Relaxed structures: V2RhPt

In V2RhPt, every Pt atom was replaced by Co, Ni or Pd. Each began in the structure of V2RhPt, and the atoms and the lattice relaxed within its symmetry.

V2RhPt (P4/mmm), relaxed in r2SCAN:
{"group": "P4/mmm", "cell": {"a": 2.697, "c": 7.534}, "sites": [["Pt", "1d", 0.5, 0.5, 0.5], ["Rh", "1c", 0.5, 0.5, 0], ["V", "2g", 0, 0, 0.2419]]}

V2RhPt (P4/mmm), relaxed in PBEsol:
{"group": "P4/mmm", "cell": {"a": 2.682, "c": 7.498}, "sites": [["Pt", "1d", 0.5, 0.5, 0.5], ["Rh", "1c", 0.5, 0.5, 0], ["V", "2g", 0, 0, 0.242]]}

V2RhPt (P4/mmm), relaxed in HSE06:
{"group": "P4/mmm", "cell": {"a": 2.675, "c": 7.55}, "sites": [["Pt", "1d", 0.5, 0.5, 0.5], ["Rh", "1c", 0.5, 0.5, 0], ["V", "2g", 0, 0, 0.2411]]}

V2RhPt (P4/mmm), relaxed in HISS:
{"group": "P4/mmm", "cell": {"a": 2.665, "c": 7.541}, "sites": [["Pt", "1d", 0.5, 0.5, 0.5], ["Rh", "1c", 0.5, 0.5, 0], ["V", "2g", 0, 0, 0.2412]]}

V2RhCo (P4/mmm), relaxed in PBEsol:
{"group": "P4/mmm", "cell": {"a": 2.637, "c": 7.045}, "sites": [["Co", "1d", 0.5, 0.5, 0.5], ["Rh", "1c", 0.5, 0.5, 0], ["V", "2g", 0, 0, 0.2645]]}

V2RhCo (P4/mmm), relaxed in HSE06:
{"group": "P4/mmm", "cell": {"a": 2.633, "c": 7.058}, "sites": [["Co", "1d", 0.5, 0.5, 0.5], ["Rh", "1c", 0.5, 0.5, 0], ["V", "2g", 0, 0, 0.2639]]}

V2RhCo (P4/mmm), relaxed in HISS:
{"group": "P4/mmm", "cell": {"a": 2.621, "c": 7.039}, "sites": [["Co", "1d", 0.5, 0.5, 0.5], ["Rh", "1c", 0.5, 0.5, 0], ["V", "2g", 0, 0, 0.2642]]}

V2RhNi (P4/mmm), relaxed in PBEsol:
{"group": "P4/mmm", "cell": {"a": 2.61, "c": 7.285}, "sites": [["Ni", "1d", 0.5, 0.5, 0.5], ["Rh", "1c", 0.5, 0.5, 0], ["V", "2g", 0, 0, 0.2571]]}

V2RhNi (P4/mmm), relaxed in HSE06:
{"group": "P4/mmm", "cell": {"a": 2.61, "c": 7.314}, "sites": [["Ni", "1d", 0.5, 0.5, 0.5], ["Rh", "1c", 0.5, 0.5, 0], ["V", "2g", 0, 0, 0.2539]]}

V2RhNi (P4/mmm), relaxed in HISS:
{"group": "P4/mmm", "cell": {"a": 2.6, "c": 7.301}, "sites": [["Ni", "1d", 0.5, 0.5, 0.5], ["Rh", "1c", 0.5, 0.5, 0], ["V", "2g", 0, 0, 0.2539]]}

V2RhPd (P4/mmm), relaxed in PBEsol:
{"group": "P4/mmm", "cell": {"a": 2.672, "c": 7.515}, "sites": [["Pd", "1d", 0.5, 0.5, 0.5], ["Rh", "1c", 0.5, 0.5, 0], ["V", "2g", 0, 0, 0.2415]]}

V2RhPd (P4/mmm), relaxed in HSE06:
{"group": "P4/mmm", "cell": {"a": 2.674, "c": 7.538}, "sites": [["Pd", "1d", 0.5, 0.5, 0.5], ["Rh", "1c", 0.5, 0.5, 0], ["V", "2g", 0, 0, 0.2401]]}

V2RhPd (P4/mmm), relaxed in HISS:
{"group": "P4/mmm", "cell": {"a": 2.664, "c": 7.542}, "sites": [["Pd", "1d", 0.5, 0.5, 0.5], ["Rh", "1c", 0.5, 0.5, 0], ["V", "2g", 0, 0, 0.2394]]}

V2RhCo (P4/mmm), held on the lattice of V2RhPt, relaxed in r2SCAN:
{"group": "P4/mmm", "cell": {"a": 2.697, "c": 7.534}, "sites": [["Co", "1d", 0.5, 0.5, 0.5], ["Rh", "1c", 0.5, 0.5, 0], ["V", "2g", 0, 0, 0.2641]]}

V2RhCo (P4/mmm), held on the lattice of V2RhPt, relaxed in PBEsol:
{"group": "P4/mmm", "cell": {"a": 2.682, "c": 7.498}, "sites": [["Co", "1d", 0.5, 0.5, 0.5], ["Rh", "1c", 0.5, 0.5, 0], ["V", "2g", 0, 0, 0.2639]]}

V2RhCo (P4/mmm), held on the lattice of V2RhPt, relaxed in HSE06:
{"group": "P4/mmm", "cell": {"a": 2.675, "c": 7.552}, "sites": [["Co", "1d", 0.5, 0.5, 0.5], ["Rh", "1c", 0.5, 0.5, 0], ["V", "2g", 0, 0, 0.2648]]}

V2RhCo (P4/mmm), held on the lattice of V2RhPt, relaxed in HISS:
{"group": "P4/mmm", "cell": {"a": 2.665, "c": 7.544}, "sites": [["Co", "1d", 0.5, 0.5, 0.5], ["Rh", "1c", 0.5, 0.5, 0], ["V", "2g", 0, 0, 0.2659]]}
